Relaxed structures: LiC

In LiC, a fraction x of the Li atoms was replaced by Na. Every composition used one cell of 12 atoms with 6 of these sites, and the atoms and the lattice relaxed.

NaLi2C3 (Imm2), relaxed in PBEsol:
{"group": "Imm2", "cell": {"a": 4.937, "b": 12.222, "c": 5.679}, "sites": [["C", "4c", 0.1278, 0, 0.0086], ["C", "8e", 0.1272, 0.356, 0.9735], ["Li", "2b", 0, 0.5, 0.2423], ["Li", "2b", 0, 0.5, 0.7209], ["Li", "4d", 0, 0.1234, 0.2971], ["Na", "4d", 0, 0.1778, 0.7657]]}

NaLiC2 (Imm2), relaxed in r2SCAN:
{"group": "Imm2", "cell": {"a": 3.995, "b": 5.093, "c": 5.945}, "sites": [["C", "4d", 0, 0.1229, 0.9914], ["Li", "2b", 0, 0.5, 0.7689], ["Na", "2b", 0, 0.5, 0.2483]]}

NaLiC2 (Imm2), relaxed in PBEsol:
{"group": "Imm2", "cell": {"a": 3.976, "b": 5.081, "c": 5.916}, "sites": [["C", "4d", 0, 0.1239, 0.9914], ["Li", "2b", 0, 0.5, 0.7695], ["Na", "2b", 0, 0.5, 0.2478]]}

Na5LiC6 (Imm2), relaxed in PBEsol:
{"group": "Imm2", "cell": {"a": 5.314, "b": 12.114, "c": 6.171}, "sites": [["C", "4c", 0.1188, 0.5, 0.9808], ["C", "8e", 0.1184, 0.1608, 0.0095], ["Li", "2a", 0, 0, 0.2524], ["Na", "2a", 0, 0, 0.7375], ["Na", "4d", 0, 0.3315, 0.7475], ["Na", "4d", 0, 0.3351, 0.2576]]}
